Relaxed structures: BaFe2As2

Biaxial strain was applied to BaFe2As2 in the (001) plane. Positive strain is tensile. The atoms and the rest of the lattice relaxed, so that the only stress is the imposed one.

BaFe2As2 (I4/mmm), relaxed in PBE (VASP) (doubtful):
{"group": "I4/mmm", "cell": {"a": 3.963, "c": 12.588}, "sites": [["As", "4e", 0, 0, 0.3459], ["Ba", "2a", 0, 0, 0], ["Fe", "4d", 0, 0.5, 0.25]]}

BaFe2As2 (I4/mmm), -0.5% biaxial strain in the (001) plane, relaxed in PBE (VASP) (doubtful):
{"group": "I4/mmm", "cell": {"a": 3.943, "c": 12.668}, "sites": [["As", "4e", 0, 0, 0.3462], ["Ba", "2a", 0, 0, 0], ["Fe", "4d", 0, 0.5, 0.25]]}

BaFe2As2 (I4/mmm), -1% biaxial strain in the (001) plane, relaxed in PBE (VASP) (doubtful):
{"group": "I4/mmm", "cell": {"a": 3.923, "c": 12.752}, "sites": [["As", "4e", 0, 0, 0.3465], ["Ba", "2a", 0, 0, 0], ["Fe", "4d", 0, 0.5, 0.25]]}

BaFe2As2 (I4/mmm), -1.5% biaxial strain in the (001) plane, relaxed in PBE (VASP) (doubtful):
{"group": "I4/mmm", "cell": {"a": 3.904, "c": 12.839}, "sites": [["As", "4e", 0, 0, 0.3468], ["Ba", "2a", 0, 0, 0], ["Fe", "4d", 0, 0.5, 0.25]]}

BaFe2As2 (I4/mmm), -1.5% biaxial strain in the (001) plane, other dimensions held, relaxed in PBE (VASP) (doubtful):
{"group": "I4/mmm", "cell": {"a": 3.904, "c": 12.587}, "sites": [["As", "4e", 0, 0, 0.3477], ["Ba", "2a", 0, 0, 0], ["Fe", "4d", 0, 0.5, 0.25]]}
